Tetragonal Fe5InAl4 from first principles

This crystal was modelled from Fe5GaAl4 (P4/mmm) by replacing Ga by In.

VASP relaxed the cell in PBEsol, with PBE PAW potentials (Al, Fe, In_d), a 450 eV cutoff, Gaussian smearing of 0.1 eV. A copy was also relaxed with the machine-learned potential SevenNet-l3i5.

Computing times, on virtual CPUs of a shared Intel Xeon server
Method | k-points | One run
PBEsol (VASP) | 12×12×2 | not given
SevenNet-l3i5 | n/a | 1.5 s on 1 CPU
PBEsol+DMFT (w2dynamics) | 12×12×2 | 20 min on 8 CPUs
One run is the wall time to compute the 10-atom cell from scratch, at fixed geometry with those k-points, plus any analysis of its bands, orbitals and charges, which differs between methods. DMFT's k-points and times are for primitive cells, which can have fewer atoms, and one run covers its bands and all the iterations of its loop.

In a related crystal, the magnetocrystalline anisotropy (positive for an easy axis) still moved with levels on about a quarter more k-points along each axis than its usual fine mesh. The anisotropy is the energy with the spins across an axis, as a mean over such directions, less that with them along it. Here that axis is the crystal's main axis of symmetry. It is the spin-orbit part alone, with no dipolar or shape energy, for a perfectly ordered crystal at 0 K, from the magnetic force theorem on a finer k-mesh than the one listed (in the first method, 23×23×4). In tests on 17 metals, PBEsol gave the measured sign for 16, but came within a factor of two for only 10. The spins were started parallel, and another order may lie lower.

The crystal is tetragonal (P4/mmm). Its primitive cell in POSCAR format:
Fe5InAl4
1.0
2.8419 0 0
0 2.8419 0
0 0 15.393
Al Fe In
4 5 1
Direct
0.5 0.5 0.0933
0.5 0.5 0.9067
0.5 0.5 0.275
0.5 0.5 0.725
0 0 0
0 0 0.1856
0 0 0.8144
0 0 0.376
0 0 0.624
0.5 0.5 0.5

Formation energy (eV/atom): PBEsol gives −0.211, SevenNet-l3i5 gives −0.264
Spin moment per atom (μB): PBEsol gives 0.55
Volume per atom (Å³): PBEsol gives 12.43, SevenNet-l3i5 gives 12.67
Magnetocrystalline anisotropy (positive for an easy axis), in meV/atom: PBEsol gives −0.052

It has no band gap in PBEsol, and the states at the Fermi level are mainly Fe d. r2SCAN in the program VASP has no result, as its relaxation didn't settle in 14 steps. Dynamical mean-field theory (PBEsol+DMFT in w2dynamics; U = 6.6 eV and J = 0.82 eV on Fe d) describes the paramagnet at 600 K. Such results depend on U and J. The paramagnet is a metal whose quasiparticles are damped, so its mass enhancement is rough. It has a mass enhancement of 2.4 and unscreened d moments of up to 1.4 μB.

At 0 K, SevenNet-l3i5 finds no imaginary vibration in a supercell of 40 atoms.